Relaxed structures from a DFT study of interstitial P in Sc2O3 (Ia-3)

They can include metastable forms and reference structures, such as a clean host or a free molecule. Learned potentials proposed many of the starting structures, and made any amorphous part.

A periodic cell (O48PSc32, charge +1), relaxed in r2SCAN:
81
Lattice="0 0 -9.8336 0 9.8336 0 9.8336 0 0" pbc="T T T"
Sc 7.336 2.065 -9.792
Sc 2.503 2.828 -9.79
Sc 9.832 4.96 -9.774
Sc 9.819 9.777 -9.773
O 3.562 1.284 -8.906
O 6.307 3.623 -8.904
O 1.385 6.232 -8.913
O 8.428 8.531 -8.875
O 5.862 6.29 -8.573
O 3.99 8.409 -8.585
O 6.21 0.902 -8.458
O 8.915 1.392 -8.507
O 0.943 3.53 -8.537
O 3.662 3.981 -8.453
O 8.541 5.874 -8.405
O 1.303 8.867 -8.438
Sc 4.962 2.448 -7.78
Sc 0 7.389 -7.742
Sc 7.034 4.901 -7.393
Sc 2.182 4.992 -7.444
Sc 2.842 9.797 -7.412
Sc 7.705 9.816 -7.368
Sc 4.94 7.367 -7.056
Sc 0.049 2.447 -7.001
O 1.377 0.928 -6.35
O 4.109 1.334 -6.283
O 8.557 3.951 -6.296
O 3.678 5.869 -6.309
O 6.201 8.878 -6.292
O 5.851 3.514 -6.219
O 0.984 6.391 -6.233
O 8.874 8.397 -6.209
O 1.51 3.771 -5.98
O 8.431 1.234 -5.866
O 6.35 6.196 -5.894
O 3.537 8.529 -5.881
Sc 2.701 2.263 -5.185
Sc 0.018 5.064 -5.064
Sc 7.313 2.741 -4.988
Sc -0.001 9.742 -4.99
Sc 4.988 4.958 -4.908
Sc 2.506 7.033 -4.909
Sc 7.357 7.7 -4.906
Sc 4.895 9.782 -4.904
O 6.27 1.252 -3.984
O 3.652 3.661 -4.036
O 8.441 6.12 -3.989
O 1.415 8.55 -3.976
P 0.596 2.464 -3.916
O 9.031 3.341 -3.703
O 3.464 1.004 -3.616
O 1.281 5.834 -3.572
O 3.983 6.292 -3.625
O 5.832 8.42 -3.627
O 6.31 3.927 -3.537
O 8.511 8.775 -3.533
O 0.211 1.027 -3.24
Sc 4.916 2.441 -2.827
Sc 0 7.35 -2.805
Sc 2.766 4.852 -2.49
Sc 7.051 9.808 -2.453
Sc 7.724 4.922 -2.418
Sc 2.091 9.799 -2.427
Sc 4.906 7.356 -2.117
Sc 0.004 2.437 -1.647
O 6.217 5.838 -1.424
O 3.615 8.896 -1.436
O 5.829 1.372 -1.305
O 3.979 3.512 -1.32
O 8.886 6.313 -1.281
O 0.933 8.422 -1.286
O 8.462 0.861 -1.223
O 1.307 4.053 -1.246
O 3.521 6.184 -0.965
O 6.299 8.522 -0.952
O 8.386 3.652 -0.885
O 1.437 1.256 -0.834
Sc 4.925 4.912 -0.035
Sc 7.368 7.029 -0.001
Sc 2.466 7.704 -0.026
Sc 4.916 9.817 -0.029

A periodic cell (O48PSc32, charge -1), relaxed in r2SCAN:
81
Lattice="0 0 -9.8336 0 9.8336 0 9.8336 0 0" pbc="T T T"
Sc 2.441 2.797 -9.8
Sc 4.886 4.924 -9.786
O 8.346 8.658 -9.035
O 3.494 1.269 -8.881
O 6.294 3.635 -8.888
O 1.387 6.266 -8.924
O 1.311 9.088 -8.673
O 8.856 1.459 -8.575
O 6.151 0.97 -8.467
O 0.926 3.551 -8.526
O 8.486 5.878 -8.519
O 5.832 6.308 -8.532
O 3.952 8.418 -8.534
O 3.604 3.977 -8.414
Sc 9.784 7.586 -8.06
Sc 4.875 2.446 -7.719
Sc 7.669 0.073 -7.397
Sc 2.075 4.919 -7.356
Sc 7.06 4.929 -7.371
Sc 2.755 9.722 -7.33
Sc 9.811 2.472 -7.011
Sc 4.921 7.378 -7.007
O 1.295 0.978 -6.352
O 1.272 8.007 -6.361
O 8.715 8.536 -6.358
O 3.599 5.865 -6.285
O 6.187 8.909 -6.339
O 3.964 1.365 -6.211
O 5.852 3.5 -6.21
O 8.546 3.982 -6.243
P 0.509 6.56 -6.061
O 8.455 1.293 -5.868
O 6.298 6.182 -5.866
O 1.38 3.624 -5.827
O 3.673 8.544 -5.763
Sc 0.104 9.667 -5.072
Sc 7.424 7.672 -4.97
Sc 4.967 0.006 -4.926
Sc 2.456 2.093 -4.921
Sc 7.356 2.774 -4.924
Sc 4.91 4.887 -4.923
Sc 2.568 7.083 -4.814
Sc 9.824 4.752 -4.671
O 6.324 1.282 -3.958
O 3.509 3.613 -3.968
O 1.457 8.535 -3.851
O 8.309 6.122 -3.82
O 0.933 1.376 -3.671
O 8.802 3.432 -3.555
O 4.044 6.261 -3.591
O 5.893 8.417 -3.647
O 8.578 8.859 -3.611
O 3.634 0.938 -3.526
O 6.166 3.949 -3.515
O 1.302 5.806 -3.372
Sc 4.901 2.438 -2.798
Sc 9.814 7.342 -2.813
Sc 2.096 0.025 -2.466
Sc 7.047 9.803 -2.503
Sc 2.835 4.891 -2.417
Sc 7.645 4.882 -2.392
Sc 0.009 2.442 -2.115
Sc 4.928 7.381 -2.112
O 8.517 0.98 -1.462
O 1.291 3.956 -1.368
O 6.165 5.843 -1.358
O 3.62 8.901 -1.414
O 5.84 1.369 -1.301
O 3.98 3.498 -1.251
O 8.873 6.316 -1.259
O 0.879 8.451 -1.307
O 1.387 1.321 -0.97
O 6.277 8.547 -0.971
O 8.452 3.622 -0.899
O 3.526 6.21 -0.931
Sc 9.798 0.086 -0.094
Sc 2.45 7.763 -0.058
Sc 4.886 0.006 -0.001
Sc 7.339 2.128 -0.02
Sc 9.819 4.931 -0.002
Sc 7.327 7.025 -0.021

A periodic cell (O48PSc32, charge -1), relaxed in r2SCAN:
81
Lattice="0 0 -9.8336 0 9.8336 0 9.8336 0 0" pbc="T T T"
Sc 2.461 2.765 -9.805
Sc 7.404 7.038 -9.828
Sc 0.125 0.118 -9.686
O 3.703 1.269 -9.104
O 6.312 3.619 -8.907
O 1.405 6.173 -8.919
O 8.497 8.575 -8.896
O 8.668 1.488 -8.649
O 0.856 3.59 -8.573
O 5.862 6.297 -8.57
O 4.073 8.333 -8.647
O 6.185 0.883 -8.506
O 3.609 3.964 -8.459
O 1.392 8.755 -8.474
O 8.543 5.826 -8.443
Sc 4.924 2.416 -7.777
Sc 0.033 7.379 -7.737
Sc 3.076 9.7 -7.485
Sc 7.697 0.007 -7.413
Sc 6.938 4.966 -7.384
P 1.402 1.509 -7.316
Sc 9.319 2.789 -7.253
Sc 2.077 4.892 -7.344
Sc 4.939 7.328 -7.023
O 4.151 1.294 -6.257
O 3.615 5.817 -6.326
O 6.224 8.874 -6.347
O 5.819 3.529 -6.229
O 8.384 4.212 -6.161
O 0.938 6.37 -6.196
O 8.877 8.47 -6.224
O 1.577 0.29 -6.105
O 8.414 1.382 -5.932
O 6.274 6.214 -5.846
O 3.641 8.442 -5.843
O 1.335 3.805 -5.726
Sc 2.427 2.123 -5.06
Sc 9.784 0.021 -4.915
Sc 7.328 2.846 -4.878
Sc 4.88 4.898 -4.936
Sc 9.821 4.982 -4.859
Sc 2.45 7.048 -4.918
Sc 7.384 7.725 -4.941
Sc 4.933 9.804 -4.919
O 6.326 1.281 -3.996
O 3.511 3.6 -4.022
O 8.408 6.259 -3.921
O 1.375 8.545 -3.946
O 0.922 1.436 -3.699
O 3.617 0.929 -3.581
O 8.86 3.547 -3.614
O 3.974 6.286 -3.646
O 5.892 8.414 -3.644
O 8.551 8.915 -3.554
O 6.171 3.983 -3.516
O 1.28 5.909 -3.466
Sc 4.873 2.429 -2.853
Sc 9.831 7.431 -2.779
Sc 2.106 0.015 -2.497
Sc 2.797 4.882 -2.486
Sc 7.707 4.938 -2.457
Sc 7.065 9.828 -2.481
Sc 9.829 2.461 -2.141
Sc 4.938 7.343 -2.149
O 3.638 8.845 -1.479
O 8.569 0.956 -1.427
O 5.84 1.35 -1.378
O 1.296 3.966 -1.405
O 6.204 5.844 -1.379
O 3.978 3.498 -1.312
O 8.887 6.341 -1.283
O 0.931 8.494 -1.268
O 1.413 1.31 -0.993
O 8.432 3.653 -0.963
O 3.529 6.161 -0.983
O 6.375 8.512 -1
Sc 7.3 2.121 -0.128
Sc 0.019 4.959 -0.062
Sc 2.457 7.683 -0.065
Sc 4.968 9.78 -0.094
Sc 4.895 4.896 -0.023

A periodic cell (O48PSc32, charge -3), relaxed in r2SCAN:
81
Lattice="0 0 -9.8336 0 9.8336 0 9.8336 0 0" pbc="T T T"
Sc 2.442 2.79 -9.832
Sc 9.725 4.908 -9.826
Sc 4.797 5.04 -9.761
Sc 7.221 7.141 -9.642
Sc 5.09 9.661 -9.649
O 1.235 6.181 -8.981
O 8.626 8.534 -9.048
O 3.526 1.249 -8.872
O 6.232 3.643 -8.941
O 8.832 1.439 -8.558
O 0.909 3.524 -8.553
P 3.716 7.854 -8.633
O 1.179 9.031 -8.469
O 6.197 1.127 -8.378
O 3.56 3.975 -8.442
O 8.506 5.871 -8.407
O 5.873 6.068 -8.395
O 6.328 8.48 -8.36
Sc 0.009 7.434 -7.783
Sc 4.864 2.486 -7.721
Sc 7.637 9.741 -7.484
Sc 7.025 4.841 -7.375
Sc 2.114 5.017 -7.411
Sc 2.756 9.805 -7.396
Sc 9.804 2.461 -7.038
Sc 5.23 7.475 -6.917
O 1.26 0.97 -6.318
O 8.563 3.973 -6.289
O 3.939 1.418 -6.191
O 5.867 3.499 -6.183
O 3.623 5.758 -6.219
O 0.949 6.355 -6.238
O 8.88 8.44 -6.244
O 6.31 9.099 -6.011
O 1.388 3.668 -5.876
O 8.436 1.326 -5.834
O 6.405 6.183 -5.768
O 3.605 8.571 -5.777
Sc 9.8 0.025 -4.974
Sc 2.518 7.034 -4.953
Sc 2.445 2.144 -4.947
Sc 7.376 2.811 -4.89
Sc 4.928 4.927 -4.908
Sc 9.829 4.953 -4.948
Sc 4.885 0.051 -4.847
Sc 7.379 7.787 -4.848
O 1.368 8.563 -4.058
O 3.544 3.615 -4.005
O 8.437 6.232 -3.972
O 6.292 1.345 -3.918
O 0.891 1.449 -3.676
O 3.994 6.298 -3.655
O 8.883 3.589 -3.627
O 1.282 5.883 -3.557
O 5.813 8.443 -3.599
O 8.527 8.944 -3.551
O 3.589 1.023 -3.505
O 6.198 3.995 -3.464
Sc 9.784 7.395 -2.87
Sc 4.906 2.474 -2.749
Sc 2.064 0.044 -2.519
Sc 7.004 0.031 -2.451
Sc 2.752 4.843 -2.536
Sc 7.684 4.993 -2.409
Sc 9.796 2.499 -2.134
Sc 4.852 7.392 -2.103
O 3.502 8.827 -1.581
O 8.506 1.024 -1.431
O 1.236 3.985 -1.405
O 0.734 8.617 -1.447
O 3.929 3.51 -1.271
O 6.148 5.889 -1.301
O 8.927 6.314 -1.315
O 5.822 1.362 -1.249
O 3.358 6.102 -1.128
O 6.331 8.544 -1.086
O 1.394 1.343 -0.996
O 8.365 3.656 -0.963
Sc 2.133 7.558 -0.385
Sc 9.823 0.096 -0.016
Sc 7.299 2.154 -0.006

A periodic cell (O48PSc32, charge -2, atomic moments summing to 0.8 μB), relaxed in r2SCAN:
81
Lattice="0 0 -9.8336 0 9.8336 0 9.8336 0 0" pbc="T T T"
Sc 4.873 0.007 -9.82
Sc 2.435 2.803 -9.796
Sc 4.887 4.929 -9.776
O 8.351 8.657 -9.029
O 3.498 1.282 -8.907
O 6.287 3.633 -8.887
O 1.384 6.276 -8.94
O 1.316 9.106 -8.711
O 8.849 1.46 -8.584
O 6.144 0.974 -8.469
O 0.918 3.56 -8.529
O 8.489 5.877 -8.514
O 5.837 6.307 -8.53
O 3.946 8.41 -8.524
O 3.597 3.981 -8.417
Sc 9.82 7.61 -8.005
Sc 4.854 2.438 -7.719
Sc 7.665 0.081 -7.398
Sc 7.07 4.916 -7.363
Sc 2.052 4.947 -7.345
Sc 2.703 9.648 -7.273
Sc 9.803 2.477 -7.019
Sc 4.927 7.37 -6.999
O 1.296 1.02 -6.36
O 1.333 8.169 -6.384
O 8.695 8.559 -6.368
O 8.512 3.92 -6.266
O 3.6 5.858 -6.292
O 6.189 8.906 -6.346
O 3.965 1.338 -6.212
O 5.823 3.498 -6.207
P 0.45 6.481 -6.041
O 8.456 1.283 -5.87
O 6.302 6.175 -5.864
O 1.403 3.612 -5.825
O 3.712 8.518 -5.732
Sc 0.142 9.626 -5.12
Sc 7.45 7.658 -4.977
Sc 4.981 -0.001 -4.928
Sc 2.465 2.086 -4.926
Sc 7.357 2.77 -4.933
Sc 4.897 4.893 -4.923
Sc 2.509 7.096 -4.846
Sc 0.063 4.719 -4.651
O 6.324 1.277 -3.951
O 3.504 3.611 -3.962
O 8.311 6.118 -3.813
O 1.469 8.552 -3.832
O 0.95 1.392 -3.669
O 8.763 3.403 -3.55
O 4.038 6.263 -3.593
O 5.911 8.407 -3.648
O 8.588 8.859 -3.622
O 3.645 0.936 -3.522
O 6.151 3.954 -3.513
O 1.324 5.821 -3.344
Sc 4.903 2.438 -2.797
Sc 9.817 7.341 -2.829
Sc 2.097 0.039 -2.463
Sc 7.05 9.795 -2.508
Sc 2.849 4.902 -2.412
Sc 7.643 4.879 -2.402
Sc 0.003 2.444 -2.12
Sc 4.932 7.379 -2.119
O 8.509 0.981 -1.468
O 1.287 3.961 -1.377
O 6.168 5.843 -1.355
O 3.621 8.901 -1.413
O 5.838 1.366 -1.3
O 8.872 6.323 -1.26
O 0.874 8.455 -1.315
O 3.985 3.503 -1.248
O 1.376 1.327 -0.969
O 6.278 8.546 -0.969
O 8.448 3.626 -0.896
O 3.535 6.217 -0.925
Sc 9.787 0.081 -0.106
Sc 2.445 7.768 -0.063
Sc 7.333 2.131 -0.022
Sc 9.818 4.943 0.001
Sc 7.338 7.027 -0.012

A periodic cell (O48PSc32, charge -2, atomic moments summing to 0.7 μB), relaxed in r2SCAN:
81
Lattice="0 0 -9.8336 0 9.8336 0 9.8336 0 0" pbc="T T T"
Sc 2.431 2.802 -9.829
Sc 4.862 4.936 -9.817
Sc 9.72 4.913 -9.826
Sc 5.062 9.738 -9.678
Sc 7.19 7.158 -9.641
O 1.255 6.169 -8.977
O 8.607 8.548 -9.012
O 3.526 1.28 -8.859
O 6.273 3.638 -8.933
O 8.855 1.408 -8.551
P 3.658 7.913 -8.593
O 0.904 3.525 -8.548
O 3.576 3.979 -8.452
O 1.289 8.938 -8.488
O 6.198 1.13 -8.389
O 8.475 5.892 -8.417
O 5.766 6.079 -8.422
O 6.198 8.473 -8.398
Sc 0.013 7.417 -7.778
Sc 4.878 2.505 -7.714
Sc 7.601 9.719 -7.493
Sc 7.005 4.874 -7.378
Sc 2.121 4.996 -7.406
Sc 2.777 0.068 -7.333
Sc 9.786 2.471 -7.036
Sc 5.164 7.451 -6.865
O 1.255 0.981 -6.324
O 8.551 3.99 -6.298
O 3.94 1.442 -6.177
O 5.862 3.515 -6.185
O 3.629 5.787 -6.226
O 0.951 6.347 -6.237
O 8.879 8.444 -6.25
O 6.287 9.068 -6.03
O 8.418 1.323 -5.85
O 1.385 3.67 -5.872
O 6.392 6.193 -5.781
O 3.591 8.591 -5.766
Sc 9.786 0.033 -4.974
Sc 2.434 2.158 -4.922
Sc 7.378 2.818 -4.898
Sc 4.924 4.921 -4.906
Sc 9.827 4.951 -4.945
Sc 2.498 7.041 -4.943
Sc 7.39 7.785 -4.861
Sc 4.897 0.057 -4.834
O 1.358 8.569 -4.056
O 3.539 3.622 -3.996
O 8.435 6.229 -3.979
O 6.302 1.342 -3.92
O 0.894 1.445 -3.672
O 3.985 6.295 -3.654
O 8.89 3.582 -3.631
O 5.827 8.446 -3.611
O 8.525 8.947 -3.555
O 3.593 1.021 -3.496
O 6.198 4 -3.471
O 1.287 5.889 -3.542
Sc 9.773 7.397 -2.874
Sc 4.919 2.469 -2.759
Sc 2.067 0.039 -2.519
Sc 2.763 4.848 -2.525
Sc 7.016 0.033 -2.448
Sc 7.701 4.985 -2.418
Sc 9.803 2.493 -2.131
Sc 4.88 7.382 -2.135
O 3.504 8.79 -1.585
O 8.531 0.999 -1.412
O 1.242 3.991 -1.401
O 0.747 8.594 -1.44
O 3.929 3.485 -1.284
O 6.18 5.893 -1.313
O 8.935 6.314 -1.317
O 5.839 1.376 -1.244
O 3.434 6.095 -1.088
O 6.303 8.558 -1.085
O 1.4 1.335 -0.986
O 8.379 3.647 -0.965
Sc 2.146 7.503 -0.445
Sc 0.019 0.077 -0.003
Sc 7.343 2.141 -0.001

A periodic cell (O48PSc32, atomic moments summing to 0.6 μB), relaxed in r2SCAN:
81
Lattice="0 0 -9.8336 0 9.8336 0 9.8336 0 0" pbc="T T T"
Sc 2.445 2.78 -9.811
Sc 4.889 4.911 -9.797
Sc 4.888 9.829 -9.799
O 8.375 8.615 -8.996
O 3.502 1.265 -8.873
O 6.283 3.618 -8.884
O 1.403 6.201 -8.944
O 1.315 9.069 -8.703
O 8.867 1.42 -8.571
O 0.93 3.527 -8.542
O 8.5 5.844 -8.537
O 5.836 6.296 -8.531
O 3.951 8.409 -8.521
O 6.192 0.928 -8.422
O 3.595 3.973 -8.402
Sc 0.011 7.469 -8.165
Sc 4.882 2.43 -7.715
Sc 7.712 0.019 -7.41
Sc 2.099 4.918 -7.39
Sc 7.047 4.919 -7.376
Sc 2.714 9.69 -7.305
Sc 9.816 2.462 -7.04
Sc 4.922 7.368 -7
O 1.438 7.809 -6.558
O 1.269 0.969 -6.308
O 8.529 3.939 -6.289
O 3.565 5.858 -6.277
O 6.28 8.875 -6.304
O 3.952 1.365 -6.211
O 5.836 3.504 -6.207
O 8.933 8.371 -6.236
O 8.435 1.247 -5.863
O 1.38 3.668 -5.861
O 6.281 6.18 -5.853
P 0.189 6.993 -5.886
O 3.705 8.546 -5.763
Sc 0.037 0.043 -4.881
Sc 4.966 0.036 -4.931
Sc 2.472 2.124 -4.934
Sc 7.346 2.785 -4.925
Sc 4.893 4.89 -4.92
Sc 7.313 7.674 -4.858
Sc 9.793 4.832 -4.806
Sc 2.543 7.099 -4.826
O 3.512 3.618 -3.964
O 6.329 1.29 -3.944
O 8.278 6.13 -3.85
O 1.466 8.617 -3.904
O 0.942 1.433 -3.649
O 8.84 3.471 -3.607
O 4.032 6.277 -3.596
O 5.852 8.438 -3.619
O 8.541 8.883 -3.565
O 3.642 0.957 -3.534
O 6.17 3.947 -3.521
O 1.309 5.815 -3.434
Sc 9.828 7.347 -2.857
Sc 4.906 2.448 -2.781
Sc 2.133 0.035 -2.455
Sc 7.016 9.824 -2.456
Sc 2.82 4.9 -2.432
Sc 7.654 4.876 -2.412
Sc 9.83 2.477 -2.114
Sc 4.918 7.37 -2.096
O 8.512 0.986 -1.459
O 1.289 3.96 -1.384
O 6.168 5.832 -1.364
O 3.631 8.904 -1.398
O 5.832 1.372 -1.267
O 3.972 3.503 -1.25
O 8.886 6.312 -1.283
O 0.902 8.439 -1.339
O 1.381 1.319 -0.981
O 8.434 3.613 -0.918
O 3.529 6.207 -0.934
O 6.279 8.539 -0.943
Sc 9.806 0.069 -0.113
Sc 2.471 7.762 -0.07
Sc 7.344 2.118 -0.002
Sc 9.814 4.887 -0.033
Sc 7.326 7.003 -0.034

A periodic cell (O96PSc64, charge -3), relaxed in r2SCAN:
161
Lattice="-9.8336 -9.8336 0 -9.8336 0 -9.8336 0 -9.8336 -9.8336" pbc="T T T"
Sc -14.754 -14.756 -19.662
O -11.298 -11.106 -18.741
O -13.839 -13.344 -18.386
O -16.044 -15.694 -18.277
Sc -12.658 -14.747 -17.217
Sc -11.959 -9.828 -17.212
Sc -14.748 -12.285 -16.862
Sc -9.823 -7.399 -16.852
O -16.034 -13.811 -16.179
O -13.472 -10.762 -16.158
O -8.568 -8.902 -16.116
O -15.704 -18.27 -16.013
O -13.8 -16.143 -16.037
O -10.798 -11.234 -16.045
O -18.255 -16.051 -15.681
O -13.355 -13.455 -15.705
O -11.235 -8.566 -15.678
Sc -19.66 -14.763 -14.761
Sc -14.738 -14.752 -14.768
Sc -17.204 -12.642 -14.764
Sc -12.3 -11.94 -14.756
Sc -9.836 -9.862 -14.75
Sc -7.37 -7.752 -14.753
Sc -12.269 -16.846 -14.747
Sc -4.915 -9.804 -14.687
O -16.113 -16.067 -13.864
O -11.229 -13.446 -13.814
O -8.437 -11.128 -13.826
O -13.369 -8.558 -13.819
O -13.333 -18.329 -13.75
O -10.768 -16.095 -13.457
O -15.689 -13.382 -13.532
O -13.834 -11.244 -13.525
O -8.908 -8.457 -13.468
O -10.759 -6.316 -13.465
O -13.462 -15.646 -13.35
O -18.383 -13.805 -13.369
O -8.53 -13.815 -13.364
O -11.119 -10.78 -13.365
O -6.209 -8.857 -13.306
Sc -14.735 -17.18 -12.625
Sc -9.83 -12.302 -12.63
Sc -16.892 -14.839 -12.372
Sc -12.641 -9.843 -12.305
Sc -7.717 -9.848 -12.307
Sc -2.812 -9.811 -12.271
Sc -11.939 -4.925 -12.297
Sc -11.964 -14.694 -12.245
Sc -9.839 -17.169 -11.951
Sc -14.792 -12.3 -11.982
Sc -9.842 -7.401 -11.954
Sc -4.908 -12.29 -11.915
O -16.145 -10.874 -11.426
O -11.149 -18.661 -11.252
O -8.584 -5.878 -11.25
O -8.538 -15.679 -11.214
O -13.503 -13.806 -11.156
O -18.944 -11.087 -11.248
O -6.195 -10.772 -11.224
O -11.106 -8.903 -11.237
O -10.761 -13.353 -11.121
O -8.845 -11.233 -11.14
O -13.796 -8.481 -11.101
O -3.998 -8.444 -11.108
O -5.88 -6.339 -11.125
O -10.767 -3.527 -11.138
O -16.257 -13.583 -10.964
O -13.332 -11.159 -10.95
O -11.236 -16.015 -10.763
O -6.309 -13.467 -10.76
O -8.402 -8.539 -10.809
O -11.266 -6.222 -10.805
O -3.522 -11.113 -10.745
Sc -17.501 -12.15 -10.24
Sc -9.88 -19.615 -9.837
Sc -7.357 -16.903 -9.821
Sc -9.851 -14.724 -9.835
Sc -7.355 -11.935 -9.833
Sc -9.775 -9.817 -9.839
Sc -4.918 -9.827 -9.83
Sc -12.308 -7.722 -9.836
Sc -2.49 -7.707 -9.839
Sc -7.386 -7.014 -9.845
Sc -9.901 -4.971 -9.825
Sc -4.998 -4.831 -9.782
Sc -12.301 -2.814 -9.838
Sc -12.4 -12.551 -9.664
Sc -14.551 -10.029 -9.649
O -10.962 -11.177 -9.02
O -8.606 -3.657 -8.986
O -8.41 -13.469 -8.9
O -16.124 -8.601 -8.864
O -6.319 -8.539 -8.899
O -3.566 -6.265 -8.909
O -13.353 -6.156 -8.917
P -15.975 -11.821 -8.588
O -10.759 -8.46 -8.564
O -8.91 -6.309 -8.557
O -8.888 -16.165 -8.54
O -5.828 -11.218 -8.546
O -0.993 -8.393 -8.538
O -11.175 -3.975 -8.452
O -11.088 -13.825 -8.396
O -13.756 -13.627 -8.422
O -13.306 -11.208 -8.391
O -8.463 -10.764 -8.439
O -3.651 -8.909 -8.434
O -13.43 -8.712 -8.385
O -6.242 -5.866 -8.439
O -8.742 -0.824 -8.433
Sc -9.854 -2.421 -7.761
Sc -9.786 -12.292 -7.745
Sc -14.773 -7.38 -7.707
Sc -4.931 -7.364 -7.739
Sc -11.999 -9.956 -7.485
Sc -7.726 -14.766 -7.383
Sc -16.915 -9.871 -7.381
Sc -7.004 -9.819 -7.375
Sc -2.774 -5.008 -7.366
Sc -7.692 -4.81 -7.408
Sc -9.848 -7.369 -7.037
Sc -4.561 -2.388 -6.936
O -8.535 -8.871 -6.335
O -1.246 -5.908 -6.283
O -11.12 -5.824 -6.319
O -8.878 -13.385 -6.203
O -10.741 -11.24 -6.232
O -5.856 -8.426 -6.207
O -3.957 -6.351 -6.187
O -6.192 -4.088 -6.191
O -8.875 -3.471 -6.236
O -13.33 -10.613 -6.011
O -6.313 -11.12 -5.865
O -8.437 -6.166 -5.882
O -11.208 -8.505 -5.849
O -3.407 -3.676 -5.759
O -6.211 -1.278 -5.74
Sc -9.85 -9.797 -4.971
Sc -4.928 -9.831 -4.917
Sc -7.377 -7.683 -4.936
Sc -2.454 -7.05 -4.899
Sc -9.821 -4.886 -4.936
Sc -4.898 -4.925 -4.893
Sc -7.299 -2.811 -4.938
Sc -12.253 -11.902 -4.848
O -8.459 -11.118 -4.034
O -1.371 -3.641 -3.967
O -6.305 -6.21 -3.946
O -8.912 -8.394 -3.666
O -6.22 -8.87 -3.551
O -5.825 -3.532 -3.587
O -11.122 -10.735 -3.537
O -3.613 -5.904 -3.483
O -3.966 -1.39 -3.542
Sc -9.867 -12.28 -2.876
Sc -4.916 -7.412 -2.774
Sc -7.756 -9.804 -2.501
Sc -7.021 -4.92 -2.451
O -3.624 -3.983 -1.396
O -5.852 -6.325 -1.273
O -8.452 -8.519 -0.956
